Relaxed structures: Zr4AsN2S

Films of Zr4AsN2S with (11-20) faces were cut to different thicknesses. Each has the bulk's composition, and bare surfaces. The in-plane lattice was held at the bulk's, and all atoms relaxed.

Zr4AsN2S (P-6m2), relaxed in r2SCAN+D3(BJ):
{"group": "P-6m2", "cell": {"a": 3.411, "c": 12.064}, "sites": [["As", "1e", "2/3", "1/3", 0], ["N", "2h", "1/3", "2/3", 0.2538], ["S", "1b", 0, 0, 0.5], ["Zr", "2g", 0, 0, 0.1559], ["Zr", "2i", "2/3", "1/3", 0.3513]]}

The (11-20) surface of Zr4AsN2S (P-6m2), 5.1 Å film, relaxed in r2SCAN:
24
Lattice="12.1066 0 0 0 5.9374 0 0 0 16.3789" pbc="T T F"
As 0 2.734 6.088
S 6.053 1.187 6.319
Zr 1.929 0.854 6.559
Zr 10.178 0.854 6.559
Zr 4.165 3.121 6.693
Zr 7.942 3.121 6.693
N 3.051 4.962 6.69
N 9.056 4.962 6.69
As 0 0.017 8.189
Zr 4.348 0.11 8.189
Zr 7.758 0.11 8.189
N 2.975 1.933 8.189
N 9.131 1.933 8.189
Zr 1.705 3.852 8.189
Zr 10.401 3.852 8.189
S 6.053 3.984 8.189
Zr 4.165 3.121 9.686
Zr 7.942 3.121 9.686
N 3.051 4.962 9.689
N 9.056 4.962 9.689
Zr 1.929 0.854 9.82
Zr 10.178 0.854 9.82
S 6.053 1.187 10.06
As 0 2.734 10.291

The (11-20) surface of Zr4AsN2S (P-6m2), 5.1 Å film, relaxed in PBEsol:
24
Lattice="12.1002 0 0 0 5.8524 0 0 0 16.3789" pbc="T T F"
As 0 2.686 6.156
S 6.05 1.158 6.332
Zr 1.947 0.846 6.589
Zr 10.153 0.846 6.589
Zr 4.183 3.07 6.7
Zr 7.917 3.07 6.7
N 3.054 4.88 6.692
N 9.046 4.88 6.692
As 0 0.039 8.189
Zr 4.358 0.105 8.189
Zr 7.742 0.105 8.189
N 3.007 1.934 8.189
N 9.093 1.934 8.189
Zr 1.718 3.808 8.189
Zr 10.382 3.808 8.189
S 6.05 3.918 8.189
Zr 4.183 3.07 9.679
Zr 7.917 3.07 9.679
N 3.054 4.88 9.687
N 9.046 4.88 9.687
Zr 1.947 0.846 9.79
Zr 10.153 0.846 9.79
S 6.05 1.158 10.047
As 0 2.686 10.223

The (11-20) surface of Zr4AsN2S (P-6m2), 5.1 Å film, relaxed in r2SCAN+D3(BJ):
24
Lattice="12.0624 0 0 0 5.9091 0 0 0 16.3789" pbc="T T F"
As 0 2.736 6.083
S 6.031 1.169 6.313
Zr 1.921 0.853 6.556
Zr 10.142 0.853 6.556
Zr 4.153 3.102 6.689
Zr 7.909 3.102 6.689
N 3.04 4.937 6.688
N 9.023 4.937 6.688
As 0 0.024 8.189
Zr 4.334 0.105 8.189
Zr 7.728 0.105 8.189
N 2.965 1.925 8.189
N 9.097 1.925 8.189
Zr 1.697 3.835 8.189
Zr 10.365 3.835 8.189
S 6.031 3.958 8.189
Zr 4.153 3.102 9.69
Zr 7.909 3.102 9.69
N 3.04 4.937 9.691
N 9.023 4.937 9.691
Zr 1.921 0.853 9.823
Zr 10.142 0.853 9.823
S 6.031 1.169 10.066
As 0 2.736 10.296

The (11-20) surface of Zr4AsN2S (P-6m2), 6.8 Å film, relaxed in r2SCAN:
32
Lattice="12.1066 0 0 0 5.9374 0 0 0 18.0684" pbc="T T F"
As 0 2.711 6.126
S 6.053 1.162 6.329
Zr 1.967 0.881 6.571
Zr 10.14 0.881 6.571
Zr 4.198 3.127 6.671
Zr 7.909 3.127 6.671
N 3.065 4.964 6.672
N 9.041 4.964 6.672
As 0 5.923 8.11
Zr 4.298 0.042 8.23
Zr 7.808 0.042 8.23
N 3.002 1.95 8.187
N 9.104 1.95 8.187
Zr 1.799 3.911 8.157
Zr 10.308 3.911 8.157
S 6.053 3.995 8.168
Zr 4.298 3.01 9.839
Zr 7.808 3.01 9.839
Zr 1.799 0.943 9.911
Zr 10.308 0.943 9.911
S 6.053 1.026 9.9
N 3.002 4.919 9.881
N 9.104 4.919 9.881
As 0 2.954 9.958
Zr 4.198 0.158 11.398
Zr 7.909 0.158 11.398
N 3.065 1.995 11.396
N 9.041 1.995 11.396
Zr 1.967 3.849 11.497
Zr 10.14 3.849 11.497
S 6.053 4.131 11.74
As 0 5.68 11.943

The (11-20) surface of Zr4AsN2S (P-6m2), 6.8 Å film, relaxed in PBEsol:
32
Lattice="12.1002 0 0 0 5.8524 0 0 0 18.0684" pbc="T T F"
As 0 2.672 6.244
S 6.05 1.141 6.361
Zr 1.972 0.857 6.613
Zr 10.128 0.857 6.613
Zr 4.214 3.071 6.708
Zr 7.886 3.071 6.708
N 3.078 4.886 6.677
N 9.022 4.886 6.677
As 0 5.848 8.125
Zr 4.31 0.048 8.22
Zr 7.791 0.048 8.22
N 3.03 1.937 8.197
N 9.07 1.937 8.197
Zr 1.816 3.859 8.172
S 6.05 3.94 8.182
Zr 10.284 3.859 8.172
Zr 4.31 2.974 9.848
Zr 7.791 2.974 9.848
Zr 1.816 0.932 9.896
Zr 10.284 0.932 9.896
S 6.05 1.014 9.886
As 0 2.922 9.943
N 3.03 4.863 9.871
N 9.07 4.863 9.871
Zr 4.214 0.145 11.36
Zr 7.886 0.145 11.36
N 3.078 1.96 11.391
N 9.022 1.96 11.391
Zr 1.972 3.783 11.456
Zr 10.128 3.783 11.456
S 6.05 4.067 11.707
As 0 5.598 11.824

The (11-20) surface of Zr4AsN2S (P-6m2), 6.8 Å film, relaxed in r2SCAN+D3(BJ):
32
Lattice="12.0624 0 0 0 5.9091 0 0 0 18.0684" pbc="T T F"
As 0 2.714 6.124
S 6.031 1.143 6.326
Zr 1.959 0.879 6.567
Zr 10.104 0.879 6.567
Zr 4.186 3.109 6.665
Zr 7.877 3.109 6.665
N 3.055 4.94 6.669
N 9.008 4.94 6.669
As 0 5.902 8.111
Zr 4.286 0.039 8.229
Zr 7.777 0.039 8.229
N 2.994 1.942 8.187
N 9.069 1.942 8.187
Zr 1.791 3.894 8.158
Zr 10.272 3.894 8.158
S 6.031 3.969 8.171
Zr 4.286 2.994 9.84
Zr 7.777 2.994 9.84
Zr 1.791 0.939 9.91
Zr 10.272 0.939 9.91
S 6.031 1.014 9.898
N 2.994 4.896 9.881
N 9.069 4.896 9.881
As 0 2.948 9.958
Zr 4.186 0.154 11.404
Zr 7.877 0.154 11.404
N 3.055 1.985 11.399
N 9.008 1.985 11.399
Zr 1.959 3.834 11.502
Zr 10.104 3.834 11.502
S 6.031 4.098 11.742
As 0 5.668 11.945

The (11-20) surface of Zr4AsN2S (P-6m2), 8.4 Å film, relaxed in r2SCAN:
40
Lattice="12.1066 0 0 0 5.9374 0 0 0 19.7578" pbc="T T F"
As 0 2.75 6.102
S 6.053 1.152 6.33
Zr 1.944 0.871 6.56
Zr 10.163 0.871 6.56
Zr 4.199 3.099 6.67
Zr 7.907 3.099 6.67
N 3.077 4.955 6.656
N 9.03 4.955 6.656
As 0 -0.001 8.125
Zr 4.307 0.067 8.143
Zr 7.8 0.067 8.143
Zr 1.775 3.888 8.091
Zr 10.332 3.888 8.091
N 3.038 1.972 8.172
N 9.068 1.972 8.172
S 6.053 3.978 8.173
Zr 1.895 0.981 9.879
Zr 10.212 0.981 9.879
S 6.053 1.06 9.879
As 0 2.917 9.879
Zr 4.223 2.992 9.879
Zr 7.884 2.992 9.879
N 3.052 4.942 9.879
N 9.054 4.942 9.879
As 0 -0.001 11.633
Zr 4.307 0.067 11.615
Zr 7.8 0.067 11.615
N 3.038 1.972 11.585
N 9.068 1.972 11.585
S 6.053 3.978 11.585
Zr 1.775 3.888 11.667
Zr 10.332 3.888 11.667
Zr 4.199 3.099 13.087
Zr 7.907 3.099 13.087
N 3.077 4.955 13.102
N 9.03 4.955 13.102
Zr 1.944 0.871 13.198
Zr 10.163 0.871 13.198
S 6.053 1.152 13.428
As 0 2.75 13.656

The (11-20) surface of Zr4AsN2S (P-6m2), 8.4 Å film, relaxed in PBEsol:
40
Lattice="12.1002 0 0 0 5.8524 0 0 0 19.7578" pbc="T T F"
As 0 2.689 6.214
S 6.05 1.129 6.373
Zr 1.956 0.852 6.605
Zr 10.144 0.852 6.605
Zr 4.219 3.054 6.71
Zr 7.881 3.054 6.71
N 3.084 4.881 6.676
N 9.016 4.881 6.676
Zr 1.797 3.849 8.142
Zr 10.303 3.849 8.142
As 0 0.014 8.158
Zr 4.315 0.061 8.181
Zr 7.785 0.061 8.181
N 3.051 1.954 8.184
N 9.049 1.954 8.184
S 6.05 3.921 8.198
Zr 1.912 0.976 9.879
S 6.05 1.043 9.879
Zr 10.188 0.976 9.879
As 0 2.873 9.879
Zr 4.237 2.94 9.879
Zr 7.863 2.94 9.879
N 3.048 4.868 9.879
N 9.052 4.868 9.879
As 0 0.014 11.6
Zr 4.315 0.061 11.577
Zr 7.785 0.061 11.577
N 3.051 1.954 11.574
N 9.049 1.954 11.574
Zr 1.797 3.849 11.616
Zr 10.303 3.849 11.616
S 6.05 3.921 11.559
Zr 4.219 3.054 13.048
Zr 7.881 3.054 13.048
N 3.084 4.881 13.082
N 9.016 4.881 13.082
Zr 1.956 0.852 13.153
Zr 10.144 0.852 13.153
S 6.05 1.129 13.385
As 0 2.689 13.544

The (11-20) surface of Zr4AsN2S (P-6m2), 8.4 Å film, relaxed in r2SCAN+D3(BJ):
40
Lattice="12.0624 0 0 0 5.9091 0 0 0 19.7578" pbc="T T F"
As 0 2.75 6.105
S 6.031 1.135 6.331
Zr 1.936 0.869 6.558
Zr 10.127 0.869 6.558
Zr 4.187 3.085 6.667
Zr 7.875 3.085 6.667
N 3.066 4.932 6.653
N 8.996 4.932 6.653
As 0 0.006 8.13
Zr 4.293 0.063 8.149
Zr 7.769 0.063 8.149
Zr 1.77 3.873 8.098
Zr 10.293 3.873 8.098
N 3.028 1.962 8.171
N 9.034 1.962 8.171
S 6.031 3.952 8.18
Zr 1.887 0.978 9.879
S 6.031 1.049 9.879
Zr 10.176 0.978 9.879
As 0 2.908 9.879
Zr 4.21 2.974 9.879
Zr 7.853 2.974 9.879
N 3.038 4.916 9.879
N 9.024 4.916 9.879
As 0 0.006 11.628
Zr 4.293 0.063 11.609
Zr 7.769 0.063 11.609
N 3.028 1.962 11.587
N 9.034 1.962 11.587
S 6.031 3.952 11.578
Zr 1.77 3.873 11.66
Zr 10.293 3.873 11.66
Zr 4.187 3.085 13.091
Zr 7.875 3.085 13.091
N 3.066 4.932 13.105
N 8.996 4.932 13.105
Zr 1.936 0.869 13.199
Zr 10.127 0.869 13.199
S 6.031 1.135 13.427
As 0 2.75 13.653
